Trigonal Ag2GaAlO4 from first principles

Ag2GaAlO4 was modelled from Cu2GaAlO4 (P-3m1; itself made from CuGaO2 by substitution) by replacing Cu by Ag.

Method
VASP relaxed the cell in PBEsol, with PBE PAW potentials (O, Al, Ga_d, Ag), a 520 eV cutoff, Gaussian smearing of 0.1 eV. That geometry also served for SCAN (VASP). A copy was also relaxed with the machine-learned potential MACE-MPA-0.

Computing times, on virtual CPUs of a shared server
Method | k-points | One run
PBEsol (VASP) | 14×14×3 | 2.2 min on 1 CPU
SCAN (VASP) | 14×14×3 | 5.2 min on 4 CPUs
MACE-MPA-0 | n/a | under 1 s on 1 CPU
One run is the wall time to compute the 8-atom cell from scratch, at fixed geometry with those k-points, plus any analysis of its bands, orbitals and charges, which differs between methods.

Structure
Trigonal, P-3m1 (No. 164), with a = 2.934 Å, c = 12.272 Å
O 2d (1/3, 2/3, 0.4163), 2d (1/3, 2/3, 0.0768)
Al 1a (0, 0, 0)
Ag 2d (1/3, 2/3, 0.2468)
Ga 1b (0, 0, 1/2)

Al has 6 O at 1.94 Å; Ga has 6 O at 1.98 Å.

Properties
Property | PBEsol | MACE-MPA-0 | SCAN
Band gap (eV) | 1.09 | n/a | 1.45
Formation energy (eV/atom) | −1.687 | −1.727 | n/a
Volume per atom (Å³) | 11.44 | 12.02 | n/a
Bulk modulus (GPa) | 163 | 148 | n/a
Shear modulus (GPa) | 56 | 62 | n/a
Highest TO phonon at Γ (cm⁻¹) | 722 | 656 | n/a

In PBEsol the gap is indirect; the valence edge is mainly Ag d and O p.

Stability
At 0 K, PBEsol finds no imaginary vibration at the zone centre.